Relaxed structures: Au3PdCu4Sn4

A uniaxial stress strained Au3PdCu4Sn4 along [100]. Positive strain is tensile. Indices refer to the conventional cell of the ordered crystal (Amm2). On the tetragonal axes of the simpler crystal in which Pd and Au aren't told apart, [100] is of the type <110>. The atoms and the rest of the lattice relaxed, so that the only stress is the imposed one.

Au3PdCu4Sn4 (Amm2), relaxed in rSCAN (VASP):
{"group": "Amm2", "cell": {"a": 5.739, "b": 5.731, "c": 12.94}, "sites": [["Au", "2a", 0, 0, 0.8698], ["Au", "2b", 0.5, 0, 0.3693], ["Au", "2b", 0.5, 0, 0.6319], ["Cu", "8f", 0.2442, 0.2477, 0.5011], ["Pd", "2a", 0, 0, 0.131], ["Sn", "2a", 0, 0, 0.3379], ["Sn", "2a", 0, 0, 0.6559], ["Sn", "2b", 0.5, 0, 0.154], ["Sn", "2b", 0.5, 0, 0.8457]]}

Au3PdCu4Sn4 (Amm2), relaxed in PBE (SIESTA):
{"group": "Amm2", "cell": {"a": 5.768, "b": 5.764, "c": 13.228}, "sites": [["Au", "2a", 0, 0, 0.8702], ["Au", "2b", 0.5, 0, 0.3729], ["Au", "2b", 0.5, 0, 0.6285], ["Cu", "8f", 0.2438, 0.2491, 0.0011], ["Pd", "2a", 0, 0, 0.1305], ["Sn", "2a", 0, 0, 0.3358], ["Sn", "2a", 0, 0, 0.6579], ["Sn", "2b", 0.5, 0, 0.1581], ["Sn", "2b", 0.5, 0, 0.8417]]}

Au3PdCu4Sn4 (Amm2), -0.75% uniaxial strain along [100], relaxed in PBEsol (VASP):
{"group": "Amm2", "cell": {"a": 5.638, "b": 5.681, "c": 12.956}, "sites": [["Au", "2a", 0, 0, 0.1299], ["Au", "2b", 0.5, 0, 0.3682], ["Au", "2b", 0.5, 0, 0.6305], ["Cu", "8f", 0.2448, 0.2476, 0.499], ["Pd", "2a", 0, 0, 0.8691], ["Sn", "2a", 0, 0, 0.3423], ["Sn", "2a", 0, 0, 0.6636], ["Sn", "2b", 0.5, 0, 0.1563], ["Sn", "2b", 0.5, 0, 0.8442]]}

Au3PdCu4Sn4 (Amm2), -0.75% uniaxial strain along [100], relaxed in PBE (SIESTA):
{"group": "Amm2", "cell": {"a": 5.724, "b": 5.768, "c": 13.279}, "sites": [["Au", "2a", 0, 0, 0.1297], ["Au", "2b", 0.5, 0, 0.3713], ["Au", "2b", 0.5, 0, 0.6274], ["Cu", "8f", 0.2441, 0.2493, 0.9989], ["Pd", "2a", 0, 0, 0.8694], ["Sn", "2a", 0, 0, 0.3415], ["Sn", "2a", 0, 0, 0.6646], ["Sn", "2b", 0.5, 0, 0.1588], ["Sn", "2b", 0.5, 0, 0.8417]]}

Au3PdCu4Sn4 (Amm2), -1.5% uniaxial strain along [100], relaxed in PBEsol (VASP):
{"group": "Amm2", "cell": {"a": 5.595, "b": 5.684, "c": 13.007}, "sites": [["Au", "2a", 0, 0, 0.1299], ["Au", "2b", 0.5, 0, 0.3682], ["Au", "2b", 0.5, 0, 0.6305], ["Cu", "8f", 0.245, 0.2479, 0.499], ["Pd", "2a", 0, 0, 0.8689], ["Sn", "2a", 0, 0, 0.3418], ["Sn", "2a", 0, 0, 0.664], ["Sn", "2b", 0.5, 0, 0.1569], ["Sn", "2b", 0.5, 0, 0.8437]]}

Au3PdCu4Sn4 (Amm2), -1.5% uniaxial strain along [100], relaxed in PBE (SIESTA):
{"group": "Amm2", "cell": {"a": 5.681, "b": 5.771, "c": 13.332}, "sites": [["Au", "2a", 0, 0, 0.1298], ["Au", "2b", 0.5, 0, 0.3713], ["Au", "2b", 0.5, 0, 0.6273], ["Cu", "8f", 0.2445, 0.2488, 0.9989], ["Pd", "2a", 0, 0, 0.8691], ["Sn", "2a", 0, 0, 0.341], ["Sn", "2a", 0, 0, 0.665], ["Sn", "2b", 0.5, 0, 0.1597], ["Sn", "2b", 0.5, 0, 0.8412]]}

Au3PdCu4Sn4 (Amm2), -2.25% uniaxial strain along [100], relaxed in PBEsol (VASP):
{"group": "Amm2", "cell": {"a": 5.553, "b": 5.683, "c": 13.066}, "sites": [["Au", "2a", 0, 0, 0.1299], ["Au", "2b", 0.5, 0, 0.3684], ["Au", "2b", 0.5, 0, 0.6303], ["Cu", "8f", 0.2456, 0.2485, 0.499], ["Pd", "2a", 0, 0, 0.8688], ["Sn", "2a", 0, 0, 0.3413], ["Sn", "2a", 0, 0, 0.6646], ["Sn", "2b", 0.5, 0, 0.1579], ["Sn", "2b", 0.5, 0, 0.8429]]}

Au3PdCu4Sn4 (Amm2), -2.25% uniaxial strain along [100], relaxed in rSCAN (VASP):
{"group": "Amm2", "cell": {"a": 5.607, "b": 5.757, "c": 13.053}, "sites": [["Au", "2a", 0, 0, 0.1295], ["Au", "2b", 0.5, 0, 0.367], ["Au", "2b", 0.5, 0, 0.6318], ["Cu", "8f", 0.2465, 0.2469, 0.4989], ["Pd", "2a", 0, 0, 0.8692], ["Sn", "2a", 0, 0, 0.3423], ["Sn", "2a", 0, 0, 0.6634], ["Sn", "2b", 0.5, 0, 0.1554], ["Sn", "2b", 0.5, 0, 0.8456]]}

Au3PdCu4Sn4 (Amm2), -2.25% uniaxial strain along [100], relaxed in PBE (SIESTA):
{"group": "Amm2", "cell": {"a": 5.638, "b": 5.772, "c": 13.402}, "sites": [["Au", "2a", 0, 0, 0.1301], ["Au", "2b", 0.5, 0, 0.3719], ["Au", "2b", 0.5, 0, 0.6268], ["Cu", "8f", 0.2446, 0.2475, 0.9989], ["Pd", "2a", 0, 0, 0.8687], ["Sn", "2a", 0, 0, 0.3406], ["Sn", "2a", 0, 0, 0.6655], ["Sn", "2b", 0.5, 0, 0.1608], ["Sn", "2b", 0.5, 0, 0.8401]]}

Au3PdCu4Sn4 (Amm2), -2.25% uniaxial strain along [100], other dimensions held, relaxed in PBEsol (VASP):
{"group": "Amm2", "cell": {"a": 5.553, "b": 5.676, "c": 12.914}, "sites": [["Au", "2a", 0, 0, 0.1298], ["Au", "2b", 0.5, 0, 0.3674], ["Au", "2b", 0.5, 0, 0.6314], ["Cu", "8f", 0.2457, 0.2469, 0.499], ["Pd", "2a", 0, 0, 0.8691], ["Sn", "2a", 0, 0, 0.3416], ["Sn", "2a", 0, 0, 0.664], ["Sn", "2b", 0.5, 0, 0.1563], ["Sn", "2b", 0.5, 0, 0.8443]]}

Au3PdCu4Sn4 (Amm2), -2.25% uniaxial strain along [100], other dimensions held, relaxed in PBE (SIESTA):
{"group": "Amm2", "cell": {"a": 5.638, "b": 5.764, "c": 13.228}, "sites": [["Au", "2a", 0, 0, 0.13], ["Au", "2b", 0.5, 0, 0.3705], ["Au", "2b", 0.5, 0, 0.6282], ["Cu", "8f", 0.2451, 0.2489, 0.9989], ["Pd", "2a", 0, 0, 0.8691], ["Sn", "2a", 0, 0, 0.3411], ["Sn", "2a", 0, 0, 0.6648], ["Sn", "2b", 0.5, 0, 0.159], ["Sn", "2b", 0.5, 0, 0.8415]]}
